Relaxed structures: MnRuNiAl

A uniaxial stress strained MnRuNiAl along [001]. Positive strain is tensile. The atoms and the rest of the lattice relaxed, so that the only stress is the imposed one.

MnRuNiAl (F-43m), spin-polarized, relaxed in SCAN+rVV10 (VASP):
{"group": "F-43m", "cell": {"a": 5.838}, "sites": [["Al", "4b", 0, 0, 0.5], ["Mn", "4a", 0, 0, 0], ["Ni", "4d", 0.25, 0.25, 0.75], ["Ru", "4c", 0.25, 0.25, 0.25]]}

MnRuNiAl (F-43m), +0.75% uniaxial strain along [001], spin-polarized, relaxed in r2SCAN (our DFT code):
{"group": "I-4m2", "cell": {"a": 4.144, "c": 5.919}, "sites": [["Al", "2b", 0, 0, 0.5], ["Mn", "2a", 0, 0, 0], ["Ni", "2d", 0, 0.5, 0.75], ["Ru", "2c", 0, 0.5, 0.25]]}

MnRuNiAl (F-43m), +0.75% uniaxial strain along [001], spin-polarized, relaxed in PBEsol (our DFT code):
{"group": "I-4m2", "cell": {"a": 4.114, "c": 5.878}, "sites": [["Al", "2b", 0, 0, 0.5], ["Mn", "2a", 0, 0, 0], ["Ni", "2d", 0, 0.5, 0.75], ["Ru", "2c", 0, 0.5, 0.25]]}

MnRuNiAl (F-43m), +0.75% uniaxial strain along [001], spin-polarized, relaxed in r2SCAN+rVV10 (our DFT code):
{"group": "I-4m2", "cell": {"a": 4.132, "c": 5.903}, "sites": [["Al", "2b", 0, 0, 0.5], ["Mn", "2a", 0, 0, 0], ["Ni", "2d", 0, 0.5, 0.75], ["Ru", "2c", 0, 0.5, 0.25]]}

MnRuNiAl (F-43m), +0.75% uniaxial strain along [001], spin-polarized, relaxed in SCAN+rVV10 (VASP):
{"group": "I-4m2", "cell": {"a": 4.118, "c": 5.882}, "sites": [["Al", "2b", 0, 0, 0.5], ["Mn", "2a", 0, 0, 0], ["Ni", "2d", 0, 0.5, 0.75], ["Ru", "2c", 0, 0.5, 0.25]]}

MnRuNiAl (F-43m), +0.75% uniaxial strain along [001], spin-polarized, relaxed in HSE06 (our DFT code):
{"group": "I-4m2", "cell": {"a": 4.176, "c": 5.965}, "sites": [["Al", "2b", 0, 0, 0.5], ["Mn", "2a", 0, 0, 0], ["Ni", "2d", 0, 0.5, 0.75], ["Ru", "2c", 0, 0.5, 0.25]]}

MnRuNiAl (F-43m), +1.5% uniaxial strain along [001], spin-polarized, relaxed in r2SCAN (our DFT code):
{"group": "I-4m2", "cell": {"a": 4.134, "c": 5.963}, "sites": [["Al", "2b", 0, 0, 0.5], ["Mn", "2a", 0, 0, 0], ["Ni", "2d", 0, 0.5, 0.75], ["Ru", "2c", 0, 0.5, 0.25]]}

MnRuNiAl (F-43m), +1.5% uniaxial strain along [001], spin-polarized, relaxed in PBEsol (our DFT code):
{"group": "I-4m2", "cell": {"a": 4.103, "c": 5.922}, "sites": [["Al", "2b", 0, 0, 0.5], ["Mn", "2a", 0, 0, 0], ["Ni", "2d", 0, 0.5, 0.75], ["Ru", "2c", 0, 0.5, 0.25]]}

MnRuNiAl (F-43m), +1.5% uniaxial strain along [001], spin-polarized, relaxed in r2SCAN+rVV10 (our DFT code):
{"group": "I-4m2", "cell": {"a": 4.122, "c": 5.947}, "sites": [["Al", "2b", 0, 0, 0.5], ["Mn", "2a", 0, 0, 0], ["Ni", "2d", 0, 0.5, 0.75], ["Ru", "2c", 0, 0.5, 0.25]]}

MnRuNiAl (F-43m), +1.5% uniaxial strain along [001], spin-polarized, relaxed in SCAN+rVV10 (VASP):
{"group": "I-4m2", "cell": {"a": 4.107, "c": 5.926}, "sites": [["Al", "2b", 0, 0, 0.5], ["Mn", "2a", 0, 0, 0], ["Ni", "2d", 0, 0.5, 0.75], ["Ru", "2c", 0, 0.5, 0.25]]}

MnRuNiAl (F-43m), +1.5% uniaxial strain along [001], spin-polarized, relaxed in HSE06 (our DFT code):
{"group": "I-4m2", "cell": {"a": 4.167, "c": 6.009}, "sites": [["Al", "2b", 0, 0, 0.5], ["Mn", "2a", 0, 0, 0], ["Ni", "2d", 0, 0.5, 0.75], ["Ru", "2c", 0, 0.5, 0.25]]}

MnRuNiAl (F-43m), +2.25% uniaxial strain along [001], spin-polarized, relaxed in r2SCAN (our DFT code):
{"group": "I-4m2", "cell": {"a": 4.124, "c": 6.007}, "sites": [["Al", "2b", 0, 0, 0.5], ["Mn", "2a", 0, 0, 0], ["Ni", "2d", 0, 0.5, 0.75], ["Ru", "2c", 0, 0.5, 0.25]]}

MnRuNiAl (F-43m), +2.25% uniaxial strain along [001], spin-polarized, relaxed in PBEsol (our DFT code):
{"group": "I-4m2", "cell": {"a": 4.091, "c": 5.965}, "sites": [["Al", "2b", 0, 0, 0.5], ["Mn", "2a", 0, 0, 0], ["Ni", "2d", 0, 0.5, 0.75], ["Ru", "2c", 0, 0.5, 0.25]]}

MnRuNiAl (F-43m), +2.25% uniaxial strain along [001], spin-polarized, relaxed in r2SCAN+rVV10 (our DFT code):
{"group": "I-4m2", "cell": {"a": 4.112, "c": 5.991}, "sites": [["Al", "2b", 0, 0, 0.5], ["Mn", "2a", 0, 0, 0], ["Ni", "2d", 0, 0.5, 0.75], ["Ru", "2c", 0, 0.5, 0.25]]}

MnRuNiAl (F-43m), +2.25% uniaxial strain along [001], spin-polarized, relaxed in SCAN+rVV10 (VASP):
{"group": "I-4m2", "cell": {"a": 4.095, "c": 5.97}, "sites": [["Al", "2b", 0, 0, 0.5], ["Mn", "2a", 0, 0, 0], ["Ni", "2d", 0, 0.5, 0.75], ["Ru", "2c", 0, 0.5, 0.25]]}

MnRuNiAl (F-43m), +2.25% uniaxial strain along [001], spin-polarized, relaxed in HSE06 (our DFT code):
{"group": "I-4m2", "cell": {"a": 4.157, "c": 6.053}, "sites": [["Al", "2b", 0, 0, 0.5], ["Mn", "2a", 0, 0, 0], ["Ni", "2d", 0, 0.5, 0.75], ["Ru", "2c", 0, 0.5, 0.25]]}

MnRuNiAl (F-43m), +2.25% uniaxial strain along [001], other dimensions held, spin-polarized, relaxed in r2SCAN (our DFT code):
{"group": "I-4m2", "cell": {"a": 4.154, "c": 6.007}, "sites": [["Al", "2b", 0, 0, 0.5], ["Mn", "2a", 0, 0, 0], ["Ni", "2d", 0, 0.5, 0.75], ["Ru", "2c", 0, 0.5, 0.25]]}

MnRuNiAl (F-43m), +2.25% uniaxial strain along [001], other dimensions held, spin-polarized, relaxed in PBEsol (our DFT code):
{"group": "I-4m2", "cell": {"a": 4.125, "c": 5.965}, "sites": [["Al", "2b", 0, 0, 0.5], ["Mn", "2a", 0, 0, 0], ["Ni", "2d", 0, 0.5, 0.75], ["Ru", "2c", 0, 0.5, 0.25]]}

MnRuNiAl (F-43m), +2.25% uniaxial strain along [001], other dimensions held, spin-polarized, relaxed in r2SCAN+rVV10 (our DFT code):
{"group": "I-4m2", "cell": {"a": 4.143, "c": 5.991}, "sites": [["Al", "2b", 0, 0, 0.5], ["Mn", "2a", 0, 0, 0], ["Ni", "2d", 0, 0.5, 0.75], ["Ru", "2c", 0, 0.5, 0.25]]}

MnRuNiAl (F-43m), +2.25% uniaxial strain along [001], other dimensions held, spin-polarized, relaxed in SCAN+rVV10 (VASP):
{"group": "I-4m2", "cell": {"a": 4.128, "c": 5.97}, "sites": [["Al", "2b", 0, 0, 0.5], ["Mn", "2a", 0, 0, 0], ["Ni", "2d", 0, 0.5, 0.75], ["Ru", "2c", 0, 0.5, 0.25]]}

MnRuNiAl (F-43m), +2.25% uniaxial strain along [001], other dimensions held, spin-polarized, relaxed in HSE06 (our DFT code):
{"group": "I-4m2", "cell": {"a": 4.186, "c": 6.053}, "sites": [["Al", "2b", 0, 0, 0.5], ["Mn", "2a", 0, 0, 0], ["Ni", "2d", 0, 0.5, 0.75], ["Ru", "2c", 0, 0.5, 0.25]]}
